Relaxed structures: VPdAu

Films of VPdAu with (110) faces were cut to different thicknesses. Each has the bulk's composition, and bare surfaces. The in-plane lattice was held at the bulk's, and all atoms relaxed.

The (110) surface of VPdAu (I4mm), 3.9 Å film, spin-polarized, relaxed in PBEsol:
6
Lattice="6.1564 -0.005 0 -1.226 3.6918 0 0 0 14.9432" pbc="T T F"
Au 1.869 0.621 6.442
Pd 3.238 3.125 6.516
V -0.61 1.847 6.689
V 0.003 0.001 8.254
Pd 3.851 1.279 8.428
Au 1.256 2.466 8.501

The (110) surface of VPdAu (I4mm), 3.9 Å film, spin-polarized, relaxed in r2SCAN (doubtful):
6
Lattice="6.2204 0.0034 0 -1.2336 3.7148 0 0 0 14.9432" pbc="T T F"
Au 1.866 0.62 6.391
V -0.589 1.867 6.526
Pd 3.275 3.15 6.527
V 0.028 0.009 8.417
Pd 3.892 1.292 8.416
Au 1.249 2.477 8.552

The (110) surface of VPdAu (I4mm), 5.8 Å film, relaxed in PBEsol:
9
Lattice="6.1564 -0.005 0 -1.226 3.6918 0 0 0 16.8865" pbc="T T F"
Au 1.792 0.595 6.394
Pd 3.297 3.144 6.495
V 5.541 1.84 6.806
V 0.039 0.013 8.443
Pd 3.795 1.26 8.443
Au 1.322 2.488 8.443
V 5.541 1.84 10.08
Pd 3.297 3.144 10.392
Au 1.792 0.595 10.493

The (110) surface of VPdAu (I4mm), 5.8 Å film, relaxed in r2SCAN:
9
Lattice="6.2204 0.0034 0 -1.2336 3.7148 0 0 0 16.8865" pbc="T T F"
Au 1.778 0.59 6.358
Pd 3.366 3.18 6.464
V 5.6 1.86 6.828
V 0.034 0.011 8.443
Pd 3.829 1.272 8.443
Au 1.36 2.514 8.443
V 5.6 1.86 10.058
Pd 3.366 3.18 10.422
Au 1.778 0.59 10.528

The (110) surface of VPdAu (I4mm), 7.8 Å film, spin-polarized, relaxed in PBEsol:
12
Lattice="6.1564 -0.005 0 -1.226 3.6918 0 0 0 18.8297" pbc="T T F"
Au 1.819 0.604 6.398
Pd 3.267 3.134 6.532
V 5.524 1.834 6.651
Pd 3.852 1.279 8.449
Au 1.265 2.469 8.409
V 0.036 0.012 8.504
V -0.577 1.858 10.326
Au 1.878 0.624 10.421
Pd 3.239 3.125 10.381
V 4.911 3.68 12.179
Pd 3.88 1.288 12.298
Au 1.206 2.45 12.432

The (110) surface of VPdAu (I4mm), 7.8 Å film, spin-polarized, relaxed in r2SCAN (doubtful):
12
Lattice="6.2204 0.0034 0 -1.2336 3.7148 0 0 0 18.8297" pbc="T T F"
Au 1.853 0.615 6.318
V 5.6 1.86 6.364
Pd 3.283 3.152 6.465
V 0.017 0.006 8.42
Pd 3.938 1.308 8.405
Au 1.249 2.477 8.375
V -0.6 1.863 10.41
Pd 3.321 3.165 10.425
Au 1.866 0.62 10.455
Pd 3.9 1.295 12.365
Au 1.237 2.473 12.512
V 4.983 3.717 12.466

The (110) surface of VPdAu (I4mm), 9.7 Å film, relaxed in PBEsol:
15
Lattice="6.1564 -0.005 0 -1.226 3.6918 0 0 0 20.773" pbc="T T F"
Au 1.79 0.595 6.391
Pd 3.265 3.134 6.534
V 5.496 1.825 6.72
V 0.053 0.018 8.416
Au 1.268 2.471 8.413
Pd 3.866 1.284 8.475
Au 1.848 0.614 10.386
V -0.58 1.857 10.386
Pd 3.279 3.138 10.386
Pd 3.866 1.284 12.298
V 0.053 0.018 12.357
Au 1.268 2.471 12.36
V 5.496 1.825 14.053
Pd 3.265 3.134 14.239
Au 1.79 0.595 14.382

The (110) surface of VPdAu (I4mm), 9.7 Å film, relaxed in r2SCAN:
15
Lattice="6.2204 0.0034 0 -1.2336 3.7148 0 0 0 20.773" pbc="T T F"
Au 1.762 0.585 6.328
Pd 3.32 3.165 6.504
V 5.547 1.842 6.726
V 0.06 0.02 8.416
Au 1.299 2.493 8.384
Pd 3.914 1.3 8.471
Au 1.874 0.622 10.386
V -0.57 1.873 10.386
Pd 3.326 3.167 10.386
Pd 3.914 1.3 12.302
V 0.06 0.02 12.357
Au 1.299 2.493 12.389
V 5.547 1.842 14.047
Pd 3.32 3.165 14.269
Au 1.762 0.585 14.445
